Relaxed structures: SrMgZnGa2

Films of SrMgZnGa2 with (100) faces were cut to different thicknesses. Each has the bulk's composition, and bare surfaces. The in-plane lattice was held at the bulk's, and all atoms relaxed.

SrMgZnGa2 (I-4m2), relaxed in r2SCAN+D3(BJ)-ATM:
{"group": "I-4m2", "cell": {"a": 4.383, "c": 11.215}, "sites": [["Ga", "4e", 0, 0, 0.3878], ["Mg", "2d", 0, 0.5, 0.75], ["Sr", "2a", 0, 0, 0], ["Zn", "2c", 0, 0.5, 0.25]]}

The (100) surface of SrMgZnGa2 (I-4m2), 4.4 Å film, relaxed in r2SCAN:
10
Lattice="11.2623 0 0 0 4.4081 0 0 0 15.1831" pbc="T T F"
Mg 2.441 0 5.759
Ga 0.838 2.204 6.304
Sr 6.281 2.204 6.54
Ga 9.864 2.204 7.392
Zn 3.1 2.204 7.466
Zn 8.732 0 7.717
Ga 4.233 0 7.791
Sr 0.65 0 8.643
Ga 6.469 0 8.879
Mg 8.072 2.204 9.424

The (100) surface of SrMgZnGa2 (I-4m2), 4.4 Å film, relaxed in PBEsol:
10
Lattice="11.2055 0 0 0 4.3694 0 0 0 15.1831" pbc="T T F"
Mg 2.5 0 5.772
Ga 0.859 2.185 6.264
Sr 6.203 2.185 6.6
Ga 9.793 2.185 7.282
Zn 3.056 2.185 7.543
Zn 8.659 0 7.64
Ga 4.19 0 7.901
Sr 0.6 0 8.583
Ga 6.461 0 8.919
Mg 8.103 2.185 9.412

The (100) surface of SrMgZnGa2 (I-4m2), 4.4 Å film, relaxed in r2SCAN+D3(BJ)-ATM:
10
Lattice="11.2144 0 0 0 4.3832 0 0 0 15.1831" pbc="T T F"
Mg 2.446 0 5.755
Ga 0.831 2.192 6.288
Sr 6.256 2.192 6.541
Ga 9.816 2.192 7.375
Zn 3.079 2.192 7.472
Zn 8.687 0 7.711
Ga 4.209 0 7.808
Sr 0.649 0 8.642
Ga 6.438 0 8.895
Mg 8.053 2.192 9.428

The (100) surface of SrMgZnGa2 (I-4m2), 6.5 Å film, relaxed in r2SCAN:
15
Lattice="11.2623 0 0 0 4.4081 0 0 0 17.3661" pbc="T T F"
Mg 2.733 0 6.411
Ga 9.914 2.204 6.395
Ga 1.185 2.204 6.483
Sr 5.725 2.204 6.588
Zn 8.642 0 6.777
Sr 0.071 0 8.683
Ga 4.268 0 8.683
Ga 6.844 0 8.683
Zn 2.821 2.204 8.683
Mg 8.435 2.204 8.683
Zn 8.642 0 10.589
Sr 5.725 2.204 10.778
Ga 1.185 2.204 10.883
Mg 2.733 0 10.955
Ga 9.914 2.204 10.971

The (100) surface of SrMgZnGa2 (I-4m2), 6.5 Å film, relaxed in PBEsol:
15
Lattice="11.2055 0 0 0 4.3694 0 0 0 17.3661" pbc="T T F"
Ga 9.833 2.185 6.346
Mg 2.74 0 6.428
Ga 1.16 2.185 6.523
Sr 5.718 2.185 6.6
Zn 8.58 0 6.758
Sr 0.05 0 8.683
Ga 4.267 0 8.683
Ga 6.823 0 8.683
Zn 2.816 2.185 8.683
Mg 8.421 2.185 8.683
Zn 8.58 0 10.608
Ga 1.16 2.185 10.843
Sr 5.718 2.185 10.767
Mg 2.74 0 10.938
Ga 9.833 2.185 11.02

The (100) surface of SrMgZnGa2 (I-4m2), 6.5 Å film, relaxed in r2SCAN+D3(BJ)-ATM:
15
Lattice="11.2144 0 0 0 4.3832 0 0 0 17.3661" pbc="T T F"
Mg 2.729 0 6.417
Ga 9.861 2.192 6.381
Ga 1.174 2.192 6.483
Sr 5.713 2.192 6.579
Zn 8.596 0 6.773
Sr 0.067 0 8.683
Ga 4.255 0 8.683
Ga 6.816 0 8.683
Zn 2.808 2.192 8.683
Mg 8.409 2.192 8.683
Zn 8.596 0 10.593
Sr 5.713 2.192 10.787
Mg 2.729 0 10.949
Ga 1.174 2.192 10.884
Ga 9.861 2.192 10.985

The (100) surface of SrMgZnGa2 (I-4m2), 8.7 Å film, relaxed in r2SCAN:
20
Lattice="11.2623 0 0 0 4.4081 0 0 0 19.5492" pbc="T T F"
Mg 2.621 0 6.363
Sr 6.03 2.204 6.523
Ga 9.757 2.204 6.469
Ga 0.984 2.204 6.559
Zn 8.602 0 6.793
Ga 4.429 0 8.307
Zn 2.843 2.204 8.49
Ga 6.949 0 8.755
Sr 11.211 0 8.768
Mg 8.518 2.204 8.988
Mg 2.887 0 10.561
Ga 1.317 2.204 10.794
Sr 5.58 2.204 10.781
Zn 8.474 0 11.059
Ga 10.06 2.204 11.242
Zn 2.971 2.204 12.756
Sr 0.398 0 13.026
Ga 6.615 0 12.99
Ga 4.126 0 13.081
Mg 8.252 2.204 13.186

The (100) surface of SrMgZnGa2 (I-4m2), 8.7 Å film, relaxed in PBEsol:
20
Lattice="11.2055 0 0 0 4.3694 0 0 0 19.5492" pbc="T T F"
Mg 2.626 0 6.344
Ga 9.688 2.185 6.45
Ga 0.975 2.185 6.587
Sr 5.996 2.185 6.557
Zn 8.537 0 6.815
Ga 4.406 0 8.312
Zn 2.837 2.185 8.506
Ga 6.909 0 8.786
Sr 11.164 0 8.761
Mg 8.492 2.185 8.984
Mg 2.889 0 10.565
Ga 1.306 2.185 10.763
Sr 5.561 2.185 10.789
Zn 8.439 0 11.043
Ga 10.009 2.185 11.237
Zn 2.935 2.185 12.734
Sr 0.394 0 12.993
Ga 6.578 0 12.963
Ga 4.085 0 13.099
Mg 8.228 2.185 13.206

The (100) surface of SrMgZnGa2 (I-4m2), 8.7 Å film, relaxed in r2SCAN+D3(BJ)-ATM:
20
Lattice="11.2144 0 0 0 4.3832 0 0 0 19.5492" pbc="T T F"
Mg 2.626 0 6.356
Sr 5.99 2.192 6.521
Ga 9.717 2.192 6.461
Ga 0.988 2.192 6.557
Zn 8.559 0 6.802
Ga 4.404 0 8.323
Zn 2.827 2.192 8.507
Ga 6.913 0 8.758
Sr 11.172 0 8.766
Mg 8.484 2.192 8.975
Mg 2.877 0 10.575
Ga 1.306 2.192 10.791
Sr 5.564 2.192 10.783
Zn 8.434 0 11.042
Ga 10.011 2.192 11.227
Zn 2.952 2.192 12.747
Sr 0.383 0 13.028
Ga 6.596 0 12.992
Ga 4.11 0 13.088
Mg 8.233 2.192 13.193
